Relaxed structures: Nb4Au3

In Nb4Au3, a fraction x of the Nb atoms was replaced by V. Every composition used one cell of 7 atoms with 4 of these sites, and the atoms and the lattice relaxed.

Nb3VAu3 (P-6m2), spin-polarized, not the ground state, relaxed in PBEsol:
{"group": "P-6m2", "cell": {"a": 5.246, "c": 5.026}, "sites": [["Au", "3k", 0.1664, 0.3329, 0.5], ["Nb", "1c", "1/3", "2/3", 0], ["Nb", "2i", "2/3", "1/3", 0.2315], ["V", "1a", 0, 0, 0]]}

Nb2V2Au3 (P3m1), spin-polarized, not the ground state, relaxed in PBEsol (doubtful: two programs disagree under PBEsol):
{"group": "P3m1", "cell": {"a": 5.219, "c": 4.885}, "sites": [["Au", "3d", 0.0011, 0.5005, 0.4966], ["Nb", "1a", 0, 0, 0.7791], ["Nb", "1c", "2/3", "1/3", 0.0013], ["V", "1a", 0, 0, 0.2279], ["V", "1b", "1/3", "2/3", 0.0018]]}

NbV3Au3 (P6mm), not the ground state, unstable to distortion according to a learned potential, relaxed in PBEsol (doubtful):
{"group": "P6mm", "cell": {"a": 5.193, "c": 4.782}, "sites": [["Au", "3c", 0, 0.5, 0.4952], ["Nb", "1a", 0, 0, 0.7813], ["V", "1a", 0, 0, 0.2314], ["V", "2b", "1/3", "2/3", 0.0008]]}

V4Au3 (P6/mmm), unstable to distortion according to a learned potential, relaxed in PBEsol (doubtful: two programs disagree under PBEsol):
{"group": "P6/mmm", "cell": {"a": 5.164, "c": 4.667}, "sites": [["Au", "3g", 0, 0.5, 0.5], ["V", "2c", "1/3", "2/3", 0], ["V", "2e", 0, 0, 0.206]]}

V4Au3 (P6/mmm), unstable to distortion according to a learned potential, relaxed in HSE06:
{"group": "P6/mmm", "cell": {"a": 5.172, "c": 4.722}, "sites": [["Au", "3g", 0, 0.5, 0.5], ["V", "2c", "1/3", "2/3", 0], ["V", "2e", 0, 0, 0.2004]]}

V4Au3 (P6/mmm), unstable to distortion according to a learned potential, relaxed in HISS:
{"group": "P6/mmm", "cell": {"a": 5.166, "c": 4.695}, "sites": [["Au", "3g", 0, 0.5, 0.5], ["V", "2c", "1/3", "2/3", 0], ["V", "2e", 0, 0, 0.1965]]}
